Relaxed structures: FeN

In FeN, every Fe atom was replaced by Mn, Co or Ni. Each began in the structure of FeN, and the atoms and the lattice relaxed within its symmetry.

FeN (F-43m), relaxed in PBE (Quantum ESPRESSO):
{"group": "F-43m", "cell": {"a": 4.219}, "sites": [["Fe", "4a", 0, 0, 0], ["N", "4d", 0.25, 0.25, 0.75]]}

CoN (F-43m), relaxed in PBEsol (VASP):
{"group": "F-43m", "cell": {"a": 4.198}, "sites": [["Co", "4a", 0, 0, 0], ["N", "4d", 0.25, 0.25, 0.75]]}

NiN (F-43m), relaxed in PBE (Quantum ESPRESSO):
{"group": "F-43m", "cell": {"a": 4.318}, "sites": [["N", "4d", 0.25, 0.25, 0.75], ["Ni", "4a", 0, 0, 0]]}
